Relaxed structures: TiPtSe2Te2

In a sheet of TiPtSe2Te2, a fraction x of the Ti atoms was replaced by Zr. Every composition used one cell of 12 atoms with 2 of these sites, and the atoms and the in-plane lattice relaxed.

A sheet of TiPtSe2Te2, relaxed in r2SCAN (VASP):
12
Lattice="6.2913 3.7539 0 -6.2913 3.7539 0 0 0 16.38" pbc="T T F"
Se -4.214 3.754 6.554
Se 2.078 3.754 6.554
Te -1.075 1.877 6.73
Te -1.075 5.631 6.73
Pt 2.935 1.877 8.146
Pt 2.935 5.631 8.146
Ti -5.896 3.754 8.288
Ti 0.396 3.754 8.288
Te -2.157 3.754 9.568
Te 4.134 3.754 9.568
Se 0.971 1.877 9.868
Se 0.971 5.631 9.868

A sheet of TiPtSe2Te2, relaxed in PBEsol (VASP):
12
Lattice="6.1553 3.7001 0 -6.1553 3.7001 0 0 0 16.38" pbc="T T F"
Se -4.125 3.7 6.52
Se 2.031 3.7 6.52
Te -1.038 1.85 6.746
Te -1.038 5.55 6.746
Pt 2.825 1.85 8.137
Pt 2.825 5.55 8.137
Ti -5.735 3.7 8.296
Ti 0.421 3.7 8.296
Te -2.094 3.7 9.552
Te 4.061 3.7 9.552
Se 0.933 1.85 9.903
Se 0.933 5.55 9.903

A sheet of ZrTiPt2Se4Te4, relaxed in r2SCAN (VASP):
12
Lattice="6.3782 3.8158 0 -6.3782 3.8158 0 0 0 16.4489" pbc="T T F"
Se -4.167 3.816 6.528
Se 2.113 3.816 6.589
Te -1.122 1.937 6.72
Te -1.122 5.694 6.72
Pt 2.979 1.912 8.155
Pt 2.979 5.72 8.155
Zr -5.949 3.816 8.342
Ti 0.368 3.816 8.275
Te -2.21 3.816 9.551
Te 4.108 3.816 9.62
Se 1.013 2.011 9.92
Se 1.013 5.621 9.92

A sheet of ZrTiPt2Se4Te4, relaxed in PBEsol (VASP):
12
Lattice="6.2421 3.7665 0 -6.2421 3.7665 0 0 0 16.4489" pbc="T T F"
Se -4.076 3.766 6.503
Se 2.07 3.766 6.553
Te -1.086 1.912 6.735
Te -1.086 5.621 6.735
Pt 2.87 1.892 8.146
Pt 2.87 5.641 8.146
Ti 0.394 3.766 8.279
Zr -5.796 3.766 8.357
Te -2.145 3.766 9.526
Te 4.024 3.766 9.611
Se 0.979 1.993 9.953
Se 0.979 5.54 9.953

A sheet of ZrPtSe2Te2, relaxed in r2SCAN (VASP):
12
Lattice="6.4692 3.8668 0 -6.4692 3.8668 0 0 0 16.4882" pbc="T T F"
Se -4.222 3.867 6.564
Se 2.247 3.867 6.564
Te -1.178 1.933 6.714
Te -1.178 5.8 6.714
Pt 3.021 1.933 8.171
Pt 3.021 5.8 8.171
Zr -6.068 3.867 8.326
Zr 0.401 3.867 8.326
Te -2.32 3.867 9.609
Te 4.149 3.867 9.609
Se 1.063 1.933 9.982
Se 1.063 5.8 9.982

A sheet of ZrPtSe2Te2, relaxed in PBEsol (VASP):
12
Lattice="6.3343 3.8194 0 -6.3343 3.8194 0 0 0 16.4882" pbc="T T F"
Se -4.126 3.819 6.536
Se 2.208 3.819 6.536
Te -1.142 1.91 6.729
Te -1.142 5.729 6.729
Pt 2.913 1.91 8.161
Pt 2.913 5.729 8.161
Zr -5.913 3.819 8.336
Zr 0.422 3.819 8.336
Te -2.266 3.819 9.59
Te 4.069 3.819 9.59
Se 1.033 1.91 10.014
Se 1.033 5.729 10.014
